Relaxed structures: AgAl3

One point defect at a time was put into AgAl3: Al-on-Ag antisite; Ag interstitial. The perfect cell has 32 atoms. Its lattice was held, and the atoms relaxed.

AgAl3 (P-1), relaxed in PBE (VASP):
{"group": "P-1", "cell": {"a": 2.882, "b": 4.958, "c": 9.543, "alpha": 94.71, "beta": 98.68, "gamma": 90.0}, "sites": [["Ag", "2i", 0.4334, 0.8038, 0.8696], ["Al", "2i", 0.0643, 0.6925, 0.1274], ["Al", "2i", 0.1887, 0.0607, 0.3767], ["Al", "2i", 0.3106, 0.4344, 0.6208]]}

A neutral Al-on-Ag antisite in AgAl3 (P-1), 32-atom cell, relaxed in PBE (VASP):
32
Lattice="-0.4251 5.7638 4.9396 0.4251 5.7638 -4.9396 -9.4337 -1.4409 -0.0259" pbc="T T T"
Al -0.905 5.746 -3.427
Al -3.336 4.322 -2.788
Al -3.339 7.192 -2.793
Al -5.667 2.891 -2.164
Al -5.675 5.758 -2.16
Al -8.113 1.448 -1.553
Al -8.104 4.32 -1.552
Al -8.11 7.217 -1.542
Ag -1.157 1.475 -0.966
Al -1.133 4.32 -0.963
Ag -1.143 7.151 -0.976
Ag -1.15 10.077 -0.97
Al -3.527 -0.009 -0.316
Al -3.525 2.888 -0.308
Al -3.525 5.762 -0.304
Al -3.521 8.646 -0.314
Al -5.891 1.45 0.278
Al -5.905 4.326 0.281
Al -5.9 7.205 0.286
Al -5.898 10.083 0.291
Ag -8.289 0.016 0.931
Ag -8.284 2.89 0.923
Ag -8.296 5.762 0.931
Ag -8.301 8.651 0.962
Al -1.326 2.887 1.523
Al -1.324 5.751 1.526
Al -1.336 8.65 1.517
Al -3.758 4.321 2.129
Al -3.761 7.221 2.143
Al -6.099 2.881 2.784
Al -6.096 5.768 2.777
Al -8.544 4.322 3.402

A neutral Ag interstitial in AgAl3 (P-1), 32-atom cell, relaxed in PBE (VASP):
33
Lattice="-0.4251 5.7638 4.9396 0.4251 5.7638 -4.9396 -9.4337 -1.4409 -0.0259" pbc="T T T"
Al -1 5.59 -3.302
Ag -8.387 5.765 -3.272
Al -3.359 4.29 -2.685
Al -3.314 7.157 -2.692
Al -5.686 2.89 -2.095
Al -5.693 5.734 -2.07
Al -8.401 1.925 -1.924
Al -8.026 4.362 -1.181
Al -8.062 7.086 -1.12
Ag -1.078 7.156 -0.922
Ag -1.291 10.034 -0.875
Ag -1.106 1.404 -0.846
Ag -1.257 4.298 -0.843
Ag -7.547 -0.045 -0.663
Al -3.519 2.847 -0.266
Al -3.575 5.745 -0.266
Al -3.551 8.574 -0.288
Al -3.477 -0.017 -0.229
Al -5.737 1.462 0.416
Al -5.841 4.283 0.398
Al -5.862 7.187 0.418
Al -5.729 9.994 0.406
Ag -8.186 2.593 0.778
Ag -8.207 8.915 0.8
Ag -8.328 5.7 1.217
Al -1.48 5.771 1.506
Al -1.453 8.568 1.483
Al -1.463 2.965 1.611
Al -3.789 4.261 2.211
Al -3.732 7.215 2.217
Al -6.119 2.805 2.84
Al -5.937 5.754 2.762
Al -8.834 3.745 3.03
